Relaxed structures: PbCdSnSe3

In PbCdSnSe3, a fraction x of the Cd atoms was replaced by Mg. Every composition used one cell of 12 atoms with 2 of these sites, and the atoms and the lattice relaxed.

PbCdSnSe3 (C2), relaxed in HSE06 (VASP):
{"group": "C2", "cell": {"a": 7.356, "b": 12.613, "c": 4.193, "beta": 124.72}, "sites": [["Cd", "2b", 0, 0.8368, 0.5], ["Pb", "2b", 0, 0.5022, 0.5], ["Se", "2a", 0, 0.3264, 0], ["Se", "2a", 0, 0.6803, 0], ["Se", "2a", 0, 0.9842, 0], ["Sn", "2b", 0, 0.1701, 0.5]]}

PbCdSnSe3 (started in C2), relaxed in r2SCAN (VASP):
{"group": "Imm2", "cell": {"a": 4.194, "b": 6.051, "c": 12.636}, "sites": [["Cd", "2b", 0, 0.5, 0.6634], ["Pb", "2b", 0, 0.5, 0.9977], ["Se", "2a", 0, 0, 0.0156], ["Se", "2a", 0, 0, 0.3195], ["Se", "2a", 0, 0, 0.6737], ["Sn", "2b", 0, 0.5, 0.3302]]}

PbCdSnSe3 (C2), relaxed in LDA (SIESTA):
{"group": "C2", "cell": {"a": 7.246, "b": 12.387, "c": 4.146, "beta": 124.88}, "sites": [["Cd", "2b", 0, 0.8353, 0.5], ["Pb", "2b", 0, 0.5019, 0.5], ["Se", "2a", 0, 0.3281, 0], ["Se", "2a", 0, 0.683, 0], ["Se", "2a", 0, 0.985, 0], ["Sn", "2b", 0, 0.1666, 0.5]]}

Pb2MgCdSn2Se6 (C2), relaxed in LDA (SIESTA):
{"group": "C2", "cell": {"a": 7.223, "b": 12.416, "c": 7.223, "beta": 110.44}, "sites": [["Cd", "2b", 0, 0.9138, 0.5], ["Mg", "2a", 0, 0.4162, 0], ["Pb", "2a", 0, 0.7478, 0], ["Pb", "2b", 0, 0.2475, 0.5], ["Se", "4c", 0.2422, 0.4216, 0.7581], ["Se", "4c", 0.2475, 0.2671, 0.2475], ["Se", "4c", 0.2496, 0.5652, 0.2494], ["Sn", "2a", 0, 0.0835, 0], ["Sn", "2b", 0, 0.5833, 0.5]]}

PbMgSnSe3 (C2), relaxed in HSE06 (VASP):
{"group": "C2", "cell": {"a": 7.26, "b": 12.623, "c": 4.119, "beta": 124.55}, "sites": [["Mg", "2b", 0, 0.8353, 0.5], ["Pb", "2b", 0, 0.503, 0.5], ["Se", "2a", 0, 0.3277, 0], ["Se", "2a", 0, 0.6866, 0], ["Se", "2a", 0, 0.9777, 0], ["Sn", "2b", 0, 0.1697, 0.5]]}

PbMgSnSe3 (started in C2), relaxed in r2SCAN (VASP):
{"group": "Imm2", "cell": {"a": 4.12, "b": 5.987, "c": 12.668}, "sites": [["Mg", "2b", 0, 0.5, 0.3354], ["Pb", "2b", 0, 0.5, 0.0037], ["Se", "2a", 0, 0, 0.3274], ["Se", "2a", 0, 0, 0.6866], ["Se", "2a", 0, 0, 0.977], ["Sn", "2b", 0, 0.5, 0.6698]]}

PbMgSnSe3 (started in C2), relaxed in LDA (SIESTA):
{"group": "Imm2", "cell": {"a": 4.097, "b": 5.912, "c": 12.452}, "sites": [["Mg", "2b", 0, 0.5, 0.3346], ["Pb", "2b", 0, 0.5, 0.0031], ["Se", "2a", 0, 0, 0.3288], ["Se", "2a", 0, 0, 0.6867], ["Se", "2a", 0, 0, 0.9805], ["Sn", "2b", 0, 0.5, 0.6663]]}
